Trigonal Li2Pd3SeO8 from first principles

This crystal was modelled from Li2Pd3TeO8 (R-3m; itself made from Li2Ni3TeO8 by substitution) by replacing Te by Se.

How was it computed?
PBE: plane-wave DFT, gave the structure
SevenNet-l3i5: machine-learned potential, relaxed for itself
r2SCAN+rVV10: meta-GGA DFT, relaxed for itself

Computing times, on virtual CPUs of a shared Intel Xeon (Granite Rapids) server
Method | k-points | One run
PBE | 7×7×7 | 99 s on 1 CPU
r2SCAN+rVV10 | 7×7×7 | 74 s on 1 CPU
SevenNet-l3i5 | n/a | 1.2 s on 1 CPU
One run is the wall time to compute the 14-atom cell from scratch, at fixed geometry with those k-points, plus any analysis of its bands, orbitals and charges, which differs between methods.

A machine-learned potential finds that this structure, once disturbed, distorts and gains at least 45 meV per atom. The density of states is a broadened average over interpolated bands, and can be 20% or more from the value at the Fermi level itself.

What does the calculation predict?
Formation energy (eV/atom): PBE gives −0.743, SevenNet-l3i5 gives −0.758, r2SCAN+rVV10 gives −0.876
Volume per atom (Å³): PBE gives 11.85, SevenNet-l3i5 gives 12.08, r2SCAN+rVV10 gives 11.27
Density of states within 0.4 eV of E_F (states/eV per atom): PBE gives 0.46, r2SCAN+rVV10 gives 0.38

It has no band gap in PBE, and the states at the Fermi level are mainly O p and Pd d.

What is known of its stability?
At 0 K, SevenNet-l3i5 finds it unstable, with imaginary vibration at the zone centre (down to 226i cm⁻¹).

Where are the atoms?
{"space_group": "R-3m (No. 166, hexagonal axes)", "abc_angstrom": [6.042, 6.042, 15.739], "angles": [90, 90, 120], "sites": [["Li", "6c", 0, 0, 0.1427], ["O", "6c", 0, 0, 0.2728], ["O", "18h", 0.1892, 0.3785, 0.0993], ["Pd", "9e", 0, 0.5, 0], ["Se", "3b", 0, 0, 0.5]]}